Relaxed structures: In4TeSeS2

One point defect at a time was put into strained In4TeSeS2: Te vacancy; Cu interstitial. The perfect cell has 32 atoms. Its lattice was held, and the atoms relaxed.

A neutral Te vacancy in In4TeSeS2 (P3m1), under -1.5% of biaxial strain in the (0001) plane (on the ordered crystal's own axes), 32-atom cell, relaxed in PBE+D3(BJ):
{"group": "P3m1", "cell": {"a": 7.953, "c": 16.717}, "sites": [["In", "1a", 0, 0, 0.0857], ["In", "1a", 0, 0, 0.9182], ["In", "1b", "1/3", "2/3", 0.4053], ["In", "1b", "1/3", "2/3", 0.571], ["In", "3d", 0.0015, 0.5008, 0.0837], ["In", "3d", 0.0018, 0.5009, 0.9162], ["In", "3d", 0.2832, 0.1416, 0.5779], ["In", "3d", 0.3264, 0.1632, 0.4087], ["S", "1a", 0, 0, 0.3344], ["S", "1c", "2/3", "1/3", 0.8498], ["S", "3d", 0.1654, 0.3309, 0.8478], ["S", "3d", 0.5015, 0.003, 0.3413], ["Se", "1c", "2/3", "1/3", 0.1611], ["Se", "3d", 0.1672, 0.3345, 0.1631], ["Te", "3d", 0.5012, 0.0023, 0.6642]]}

A neutral Cu interstitial in In4TeSeS2 (P3m1), under -1.5% of biaxial strain in the (0001) plane (on the ordered crystal's own axes), 32-atom cell, relaxed in PBE+D3(BJ):
33
Lattice="7.9527 0 0 -3.9764 -6.8873 0 0 0 -16.7171" pbc="T T T"
In -0.022 -4.419 -15.397
In 1.86 -1.17 -15.393
In 6.057 -1.175 -15.397
In 3.953 -4.553 -15.29
S -0.015 -6.844 -14.47
S 3.954 -6.859 -14.149
S 1.956 -3.398 -14.149
S 5.95 -3.4 -14.148
Cu -0.01 -6.841 -12.292
Te 3.952 -4.554 -11.137
Te 1.948 -1.119 -11.062
Te -0.029 -4.529 -11.034
Te 5.959 -1.125 -11.034
In -2.065 -5.683 -9.454
In 2.012 -5.673 -9.452
In 3.942 -2.312 -9.454
In -0.006 -2.247 -9.322
In -2.027 -5.694 -6.66
In 1.974 -5.695 -6.664
In 3.95 -2.274 -6.66
In -0.02 -2.255 -6.515
S -0.024 -4.585 -5.511
S 3.947 -4.556 -5.512
S 1.994 -1.092 -5.505
S 5.914 -1.093 -5.511
Se 3.949 -6.816 -2.76
Se 1.991 -3.424 -2.76
Se 5.91 -3.423 -2.757
Se -0.031 -6.853 -2.673
In -0.026 -4.512 -1.459
In 1.919 -1.136 -1.456
In 5.975 -1.132 -1.459
In 3.95 -4.554 -1.382
